Relaxed structures: InAl3NAs3

Biaxial strain was applied to InAl3NAs3 in the (001) plane. Positive strain is tensile. Indices refer to the conventional cell of the ordered crystal (Cm). The atoms and the rest of the lattice relaxed, so that the only stress is the imposed one.

InAl3NAs3 (Cm), +1% biaxial strain in the (001) plane, relaxed in PBEsol (VASP):
{"group": "Cm", "cell": {"a": 7.856, "b": 7.797, "c": 6.533, "beta": 125.93}, "sites": [["Al", "2a", 0.0187, 0.5, 0.9596], ["Al", "4b", 0.0122, 0.2938, 0.5312], ["As", "2a", 0.1305, 0, 0.7332], ["As", "4b", 0.1346, 0.2677, 0.2643], ["In", "2a", 0.4589, 0.5, 0.9838], ["N", "2a", 0.0982, 0.5, 0.7326]]}

InAl3NAs3 (Cm), +2% biaxial strain in the (001) plane, relaxed in PBEsol (VASP):
{"group": "Cm", "cell": {"a": 7.934, "b": 7.874, "c": 6.506, "beta": 126.57}, "sites": [["Al", "2a", 0.0184, 0.5, 0.9591], ["Al", "4b", 0.0124, 0.2939, 0.5317], ["As", "2a", 0.1304, 0, 0.7326], ["As", "4b", 0.1346, 0.2674, 0.2647], ["In", "2a", 0.4592, 0.5, 0.9834], ["N", "2a", 0.0979, 0.5, 0.7322]]}

InAl3NAs3 (Cm), +3% biaxial strain in the (001) plane, relaxed in PBEsol (VASP):
{"group": "Cm", "cell": {"a": 8.012, "b": 7.951, "c": 6.476, "beta": 127.23}, "sites": [["Al", "2a", 0.0179, 0.5, 0.9585], ["Al", "4b", 0.0127, 0.294, 0.5323], ["As", "2a", 0.1302, 0, 0.7319], ["As", "4b", 0.1346, 0.2671, 0.2651], ["In", "2a", 0.4595, 0.5, 0.9831], ["N", "2a", 0.0976, 0.5, 0.7317]]}

InAl3NAs3 (Cm), +3% biaxial strain in the (001) plane, other dimensions held, relaxed in PBEsol (VASP):
{"group": "Cm", "cell": {"a": 8.012, "b": 7.951, "c": 6.626, "beta": 126.11}, "sites": [["Al", "2a", 0.019, 0.5, 0.9591], ["Al", "4b", 0.0119, 0.2948, 0.5312], ["As", "2a", 0.131, 0, 0.7334], ["As", "4b", 0.1343, 0.2676, 0.2642], ["In", "2a", 0.461, 0.5, 0.985], ["N", "2a", 0.0969, 0.5, 0.7317]]}
